Relaxed structures: Al3AsSb2

A uniaxial stress strained Al3AsSb2 along [001]. Positive strain is tensile. Indices refer to the conventional cell of the ordered crystal (P-4m2). The atoms and the rest of the lattice relaxed, so that the only stress is the imposed one.

Al3AsSb2 (P-4m2), +0.75% uniaxial strain along [001], relaxed in PBE (VASP):
{"group": "P-4m2", "cell": {"a": 4.283, "c": 18.304}, "sites": [["Al", "2g", 0, 0.5, 0.0876], ["Al", "2g", 0, 0.5, 0.4127], ["Al", "2g", 0, 0.5, 0.7374], ["As", "2e", 0, 0, 0.3376], ["Sb", "1a", 0, 0, 0], ["Sb", "1c", 0.5, 0.5, 0.5], ["Sb", "2f", 0.5, 0.5, 0.1751]]}

Al3AsSb2 (P-4m2), +1.5% uniaxial strain along [001], relaxed in PBE (VASP):
{"group": "P-4m2", "cell": {"a": 4.273, "c": 18.44}, "sites": [["Al", "2g", 0, 0.5, 0.0876], ["Al", "2g", 0, 0.5, 0.4127], ["Al", "2g", 0, 0.5, 0.7376], ["As", "2e", 0, 0, 0.3375], ["Sb", "1a", 0, 0, 0], ["Sb", "1c", 0.5, 0.5, 0.5], ["Sb", "2f", 0.5, 0.5, 0.175]]}

Al3AsSb2 (P-4m2), +2.25% uniaxial strain along [001], relaxed in PBE (VASP):
{"group": "P-4m2", "cell": {"a": 4.264, "c": 18.576}, "sites": [["Al", "2g", 0, 0.5, 0.0875], ["Al", "2g", 0, 0.5, 0.4127], ["Al", "2g", 0, 0.5, 0.7377], ["As", "2e", 0, 0, 0.3375], ["Sb", "1a", 0, 0, 0], ["Sb", "1c", 0.5, 0.5, 0.5], ["Sb", "2f", 0.5, 0.5, 0.1749]]}

Al3AsSb2 (P-4m2), +2.25% uniaxial strain along [001], other dimensions held, relaxed in PBE (VASP):
{"group": "P-4m2", "cell": {"a": 4.293, "c": 18.576}, "sites": [["Al", "2g", 0, 0.5, 0.0875], ["Al", "2g", 0, 0.5, 0.4128], ["Al", "2g", 0, 0.5, 0.7377], ["As", "2e", 0, 0, 0.3375], ["Sb", "1a", 0, 0, 0], ["Sb", "1c", 0.5, 0.5, 0.5], ["Sb", "2f", 0.5, 0.5, 0.1749]]}
